Computed properties of Mg5VRh6 (Cmmm)

The starting structure is a calculated one from the Alexandria database (agm006136745).

VASP relaxed the cell in r2SCAN, with PBE PAW potentials (Mg, V_sv, Rh_pv), a 500 eV cutoff, Gaussian smearing of 0.1 eV. A copy was also relaxed with PBEsol (GPAW), the machine-learned potential PET-MAD-S 1.6 and N12 (VASP).

Computing times, on virtual CPUs of a shared Intel Xeon server
Method | k-points | One run
r2SCAN (VASP) | 8×8×5 | not given
PBEsol (GPAW) | 8×8×5 | 5.1 min on 8 CPUs
N12 (VASP) | 8×8×5 | not given
r2SCAN+rVV10 (VASP) | 8×8×5 | not given
PET-MAD-S 1.6 | n/a | under 1 s on 1 CPU
One run is the wall time to compute the 12-atom cell from scratch, at fixed geometry with those k-points, plus any analysis of its bands, orbitals and charges, which differs between methods.

N12 is a nonseparable gradient functional of the Minnesota family, fitted to molecules and solids. The density of states is a broadened average over interpolated bands, and can be 20% or more from the value at the Fermi level itself.

{"space_group": "Cmmm (No. 65)", "abc_angstrom": [4.327, 12.965, 6.182], "angles": [90, 90, 90], "sites": [["Mg", "2a", 0, 0, 0], ["Mg", "4i", 0, 0.3326, 0], ["Mg", "4j", 0, 0.3294, 0.5], ["V", "2d", 0, 0, 0.5], ["Rh", "4l", 0, 0.5, 0.2638], ["Rh", "8n", 0, 0.1593, 0.2571]]}

Property | Method and value
Formation energy (eV/atom) | r2SCAN gives −0.550, PBEsol gives −0.461, PET-MAD-S 1.6 gives −0.560, N12 gives −0.454
Volume per atom (Å³) | r2SCAN gives 14.45, PBEsol gives 14.43, PET-MAD-S 1.6 gives 14.42, N12 gives 14.36
Bulk modulus (GPa) | PET-MAD-S 1.6 gives 129
Density of states within 0.4 eV of E_F (states/eV per atom) | r2SCAN gives 0.45, PBEsol gives 0.49, N12 gives 0.50

It has no band gap in r2SCAN, and the states at the Fermi level are mainly Rh d.

At 0 K, PET-MAD-S 1.6 finds no imaginary vibration at the zone centre.